Computed properties of LiZrRhSn (F-43m)

The starting structure is a calculated one from the Open Quantum Materials Database.

Method
The geometry is from r2SCAN (our DFT code, 500 eV cutoff) under symmetry constraints. Single-point runs followed with the hybrid HSE06 (our DFT code) and the hybrid HISS+SOC (our DFT code). Values from PBEsol (our DFT code) follow a separate relaxation.

Computing times, on virtual CPUs of a shared AMD EPYC server
Method | k-points | One run
r2SCAN (our DFT code) | 7×7×7 | 17 s on 1 CPU
r2SCAN (VASP) | 7×7×7 | not given
PBEsol (our DFT code) | 7×7×7 | 13 s on 1 CPU
r2SCAN+rVV10 (VASP) | 7×7×7 | not given
HSE06 (our DFT code) | 4×4×4 | 26 s on 1 CPU
HISS+SOC (our DFT code) | 4×4×4 | 95 s on 2 CPUs
PBEsol+DMFT (w2dynamics) | 8×8×8 | not given
One run is the wall time to compute the 4-atom cell from scratch, at fixed geometry with those k-points, plus any analysis of its bands, orbitals and charges, which differs between methods. DMFT's k-points and times are for primitive cells, which can have fewer atoms, and one run covers its bands and all the iterations of its loop.

HISS is a doubly range-separated hybrid on PBE, with exact exchange only at middle range.

Structure
data_LiZrRhSn
_symmetry_space_group_name_H-M 'F-43m'
_symmetry_Int_Tables_number 216
_cell_length_a 6.442
_cell_length_b 6.442
_cell_length_c 6.442
_cell_angle_alpha 90
_cell_angle_beta 90
_cell_angle_gamma 90
loop_
_atom_site_label
_atom_site_fract_x
_atom_site_fract_y
_atom_site_fract_z
Li1 0 0 0
Zr1 0.25 0.25 0.25
Rh1 0 0 0.5
Sn1 0.25 0.25 0.75

Properties
Property | Method and value
Band gap (eV) | r2SCAN gives 1.48, HSE06 gives 1.76, PBEsol gives 1.36, HISS+SOC gives 1.78
Formation energy (eV/atom) | r2SCAN gives −0.831, PBEsol gives −0.805
Volume per atom (Å³) | r2SCAN gives 16.71, PBEsol gives 16.36
Bulk modulus (GPa) | PBEsol gives 137
Harmonic-mean electron mass (m_e) | r2SCAN gives 2.460, PBEsol gives 2.805
Harmonic-mean hole mass (m_e) | PBEsol gives 0.94
Shear modulus (GPa) | PBEsol gives 73
Debye temperature from elasticity (K) | PBEsol gives 391
Highest TO phonon at Γ (cm⁻¹) | PBEsol gives 392

In r2SCAN the gap is indirect; the valence edge is mainly Rh d and Zr d; the conduction edge is mainly Rh d and Zr d. Dynamical mean-field theory (PBEsol+DMFT in w2dynamics; U = 4.5 eV and J = 0.67 eV on Rh d) describes the paramagnet at 600 K. Such results depend on U and J, and a gap is typically 0.6 eV off. The paramagnet is an insulator, whose states are 24% Rh d just below the gap and 26% just above. It has a gap of about 1.3 eV and no large unscreened d moment.

Stability
At 0 K, PBEsol finds no imaginary vibration at the zone centre.